InGeP (Cm)

This crystal was derived from InSnBi (I4mm) by replacing Sn by Ge, then replacing Bi by P.

We optimised the atoms and lattice with plane-wave PBEsol in our DFT code, keeping the symmetry. We then ran the hybrid HSE06 (VASP) on the result.

Computing times, on virtual CPUs of a shared Intel Xeon server
Method | k-points | One run
PBEsol (our DFT code) | 12×12×6 | 2.3 min on 1 CPU
HSE06 (VASP) | 10×10×6 | not given
RPA@r2SCAN (VASP) | n/a | not given
One run is the wall time to compute the 3-atom cell from scratch, at fixed geometry with those k-points, plus any analysis of its bands, orbitals and charges, which differs between methods. HSE06 (VASP) takes its exact exchange from every second k-point along each axis. The RPA's time for a cell covers about twenty starts of its program, on the primitive cell and several k-meshes, which count as one run.

A machine-learned potential finds that this structure, once disturbed, distorts and gains at least 11 meV per atom. PBEsol: This metal's phonons change too much with the k-mesh or smearing to give. The formation energy's elemental references include orthorhombic P. The Fermi velocity is from interpolated bands, which at times puts it 10 to 20% too low. HSE06 tends to make a metal's bands too wide and its moments too large, so a GGA is often nearer to measurement. The density of states is a broadened average over interpolated bands, and can be 20% or more from the value at the Fermi level itself.

{"space_group": "Cm (No. 8)", "abc_angstrom": [4.71, 4.709, 5.758], "angles": [90, 111.86, 90], "sites": [["In", "2a", 0.9967, 0, 0.019], ["Ge", "2a", 0.3015, 0, 0.5997], ["P", "2a", 0.7177, 0, 0.4131]]}

Formation energy (eV/atom): PBEsol gives 0.162
Volume per atom (Å³): PBEsol gives 19.76
Density of states at E_F (states/eV per atom): PBEsol gives 0.44, HSE06 gives 0.35
Mean Fermi velocity (10⁵ m/s): PBEsol gives 10.0, HSE06 gives 12.1

It has no band gap in PBEsol. It has none in HSE06 either. BEEF-vdW in the program VASP has no result, as it relaxes the crystal to another structure. r2SCAN in our DFT code has no result, as its relaxation didn't settle in 14 steps.

At 0 K, PBEsol finds a vibration that is very soft or unstable. In PBEsol it is unstable against its elements. The RPA's numerical error is about 5 meV per atom in a crystal with a clear gap and 15 in one without, or at times three times that, so it doesn't resolve smaller differences. In RPA@r2SCAN (VASP), at the PBEsol geometry and so with some strain energy, this crystal's formation energy from the elements is 0.266 eV/atom.